Trigonal BaRhO6I from first principles

The starting structure is a calculated one, made by putting other elements into a structure from the Materials Project or the Crystallography Open Database and relaxing it with the learned potential PET-OMat.

How was it computed?
The geometry is from r2SCAN (VASP, 520 eV cutoff) under symmetry constraints. Single-point runs followed with the hybrid HSE06 (Quantum ESPRESSO). Values from PBEsol (VASP) follow a separate relaxation.

Computing times, on virtual CPUs of a shared Intel Xeon server
Method | k-points | One run
r2SCAN (VASP) | 6×6×4 | not given
PBEsol (VASP) | 6×6×4 | not given
mBEEF (VASP) | 6×6×4 | not given
HSE06 (Quantum ESPRESSO) | 3×3×3 | 8.5 min on 16 CPUs
One run is the wall time to compute the 9-atom cell from scratch, at fixed geometry with those k-points, plus any analysis of its bands, orbitals and charges, which differs between methods.

Spin-orbit coupling is left out of the properties listed below, though the crystal holds I. The formation energy's elemental references include the I2 molecule.

What does the calculation predict?
Property | r2SCAN | HSE06 | PBEsol
Band gap (eV) | 2.07 | 3.22 | 1.30
Formation energy (eV/atom) | −1.383 | n/a | −1.332
Volume per atom (Å³) | 15.27 | n/a | 15.13
Mean static permittivity | n/a | n/a | 11.1
Bulk modulus (GPa) | n/a | n/a | 99
Harmonic-mean hole mass (m_e) | 4.22 | n/a | 3.03

In r2SCAN the gap is indirect; the valence edge is mainly Rh d and O p.

What is known of its stability?
At 0 K, PBEsol finds no imaginary vibration at the zone centre.

Where are the atoms?
data_BaRhO6I
_symmetry_space_group_name_H-M 'P312'
_symmetry_Int_Tables_number 149
_cell_length_a 5.234
_cell_length_b 5.234
_cell_length_c 5.793
_cell_angle_alpha 90
_cell_angle_beta 90
_cell_angle_gamma 120
loop_
_atom_site_label
_atom_site_fract_x
_atom_site_fract_y
_atom_site_fract_z
O1 0.6362 0.0182 0.3142
Rh1 0.3333 0.6667 0.5
I1 0.6667 0.3333 0.5
Ba1 0 0 0

Ba has 6 O at 2.67 Å; Rh has 6 O at 2.03 Å; I has 6 O at 1.91 Å.